Computed properties of Cr6InSi (Pm-3)

The starting structure is that of Cr6AlSi (Pm-3), with Al replaced by In.

VASP relaxed the cell in r2SCAN, with PBE PAW potentials (Si, Cr, In_d), a 450 eV cutoff, Gaussian smearing of 0.1 eV. A copy was also relaxed with PBEsol (VASP) and the machine-learned potential PET-OMat-S.

Computing times, on virtual CPUs of a shared Intel Xeon server
Method | k-points | One run
r2SCAN (VASP) | 8×8×8 | not given
r2SCAN (GPAW) | 8×8×8 | 2 min on 8 CPUs
PBEsol (VASP) | 8×8×8 | not given
r2SCAN+rVV10 (VASP) | 8×8×8 | not given
PET-OMat-S | n/a | under 1 s on 1 CPU
One run is the wall time to compute the 8-atom cell from scratch, at fixed geometry with those k-points, plus any analysis of its bands, orbitals and charges, which differs between methods.

The properties listed below are for a state with no moment on Cr. The density of states is a broadened average over interpolated bands, and can be 20% or more from the value at the Fermi level itself.

Property | Method and value
Formation energy (eV/atom) | r2SCAN gives 0.245, PBEsol gives 0.016, PET-OMat-S gives 0.088
Volume per atom (Å³) | r2SCAN gives 12.48, PBEsol gives 12.28, PET-OMat-S gives 12.73
Bulk modulus (GPa) | PBEsol gives 214, PET-OMat-S gives 182
Density of states at E_F (states/eV per atom) | r2SCAN gives 0.61, PBEsol gives 0.62

It has no band gap in r2SCAN, and the states at the Fermi level are mainly Cr d.

At 0 K, PBEsol finds no imaginary vibration at the zone centre. In r2SCAN it is unstable against its elements.

The crystal is cubic (Pm-3). Its primitive cell in JSON:
{"lattice_angstrom": [[-4.639, 0.0, 0.0], [0.0, -4.639, 0.0], [0.0, 0.0, 4.639]], "species": ["Si", "Cr", "Cr", "Cr", "Cr", "Cr", "Cr", "In"], "fractional": [[0.0, 0.0, 0.0], [0.0, 0.7857, 0.5], [0.5, 0.0, 0.2143], [0.2143, 0.5, 0.0], [0.0, 0.2143, 0.5], [0.5, 0.0, 0.7857], [0.7857, 0.5, 0.0], [0.5, 0.5, 0.5]]}